Relaxed structures: TaNbO5

One point defect at a time was put into strained TaNbO5: O vacancy (next to 1 Nb and 1 Ta); Ta interstitial. The perfect cell has 28 atoms. Its lattice was held, and the atoms relaxed.

A neutral O vacancy (next to 1 Nb and 1 Ta) in TaNbO5 (Pm), under +2.4% of biaxial strain in the (001) plane (on the ordered crystal's own axes), 28-atom cell, relaxed in PBEsol:
27
Lattice="-1.999 3.9446 6.4079 1.999 3.9446 -6.4079 -5.862 0 -6.4379" pbc="T T T"
O -2.999 3.945 -11.75
Nb -0.908 3.945 -7.861
O -4.867 1.903 -7.774
Nb -4.742 3.945 -7.786
O -4.867 5.986 -7.774
O -2.875 3.945 -7.368
O 0.952 3.945 -7.143
O -4.84 3.945 -5.631
O -0.998 3.945 -5.504
O -2.948 1.958 -5.277
O -2.948 5.931 -5.277
Ta -2.917 3.945 -5.072
Ta 0.89 3.945 -5.073
O -2.953 3.945 -3.238
O 0.865 3.945 -3.173
O -2.893 1.986 -1.251
Nb -3.016 3.945 -1.253
O -2.893 5.903 -1.251
O -4.913 3.945 -1.118
Nb -6.851 3.945 -0.922
O -0.881 3.945 -0.896
O -2.901 3.945 0.975
Ta -0.974 3.945 0.994
Ta -4.885 3.945 1.098
O -0.987 2.043 1.439
O -0.987 5.846 1.439
O -4.874 3.945 3.14
